Computed properties of Mn3HgTe4 (P1)

This crystal was built from Cd3HgTe4 (Pm; itself made from CdTe by substitution) by replacing Cd by Mn.

Structure relaxed by r2SCAN in our DFT code. Also run on that structure: the hybrid HSE06 (VASP). Relaxed separately: PBEsol (our DFT code).

Computing times, on virtual CPUs of a shared AMD EPYC server
Method | k-points | One run
r2SCAN (our DFT code) | 4×3×3 | 97 s on 4 CPUs
PBEsol (our DFT code) | 4×3×3 | 2.7 min on 2 CPUs
r2SCAN+rVV10 (our DFT code) | 4×3×3 | 42 s on 4 CPUs
mTASK (VASP) | 4×3×3 | not given
HSE06 (VASP) | 2×2×2 | not given
HSE12s (our DFT code) | 2×2×2 | 90 s on 4 CPUs
PBEsol+DMFT (w2dynamics) | 8×6×4 | not given
One run is the wall time to compute the 16-atom cell from scratch, at fixed geometry with those k-points, plus any analysis of its bands, orbitals and charges, which differs between methods. Semilocal runs correct the energies, forces and stresses of HSE12s (our DFT code) for a coarse k-mesh, and a single run's time leaves them out. DMFT's k-points and times are for primitive cells, which can have fewer atoms, and one run covers its bands and all the iterations of its loop.

The relaxed crystal lies within 0.1 Å of the higher symmetry Pm. In a test of crystals so near a higher symmetry, about one in twenty had stopped over 1 meV per atom short of its minimum. Spin-orbit coupling is left out of the properties listed below, though the crystal holds Hg and Te. The formation energy's elemental references include antiferromagnetic fcc Mn. Bulk Mn3HgTe4 was computed with one antiparallel order, which can lower its symmetry. At its relaxed geometry under PBEsol, the parallel order ends about 195 meV per magnetic atom higher, and no other order was tried.

The crystal is triclinic (P1). Its 16-atom cell in POSCAR format:
Mn3HgTe4
1.0
7.3963 -0.0041 -0.0048
0.005 7.7897 -0.0048
0.0124 0.0232 8.9985
Mn Te Hg
6 8 2
Direct
0.5021 0.664 0.7494
0.9978 0.3311 0.7506
0.5009 0.1705 0.9997
0.5021 0.664 0.2494
0.9978 0.3311 0.2506
0.5009 0.1705 0.4997
0.6117 0.8343 0.9997
0.1338 0.6552 0.7504
0.6281 0.3327 0.7496
0.1298 0.1772 0.0001
0.6117 0.8343 0.4997
0.1338 0.6552 0.2504
0.6281 0.3327 0.2496
0.1298 0.1772 0.5001
0.9957 0.835 0.0004
0.9957 0.8349 0.5004

Method | Band gap (eV) | Formation energy (eV/atom) | Volume per atom (Å³) | Bulk modulus (GPa)
r2SCAN | 1.46 | −0.501 | 32.40 | n/a
HSE06 | 1.94 | n/a | n/a | n/a
PBEsol | 0.82 | 0.006 | 30.22 | 42

In r2SCAN the valence edge is mainly Te p and Mn d. Dynamical mean-field theory (PBEsol+DMFT in w2dynamics; U = 6 eV and J = 0.76 eV on Mn d; a static U of 2 eV on Te p) describes the paramagnet at 600 K. Such results depend on U and J, and a gap is typically 0.6 eV off. The paramagnet is an insulator, whose gap is set by a wide band with few states. It has a gap of about 0.9 eV and unscreened d moments of up to 4.8 μB.

At 0 K, r2SCAN finds no imaginary vibration at the zone centre.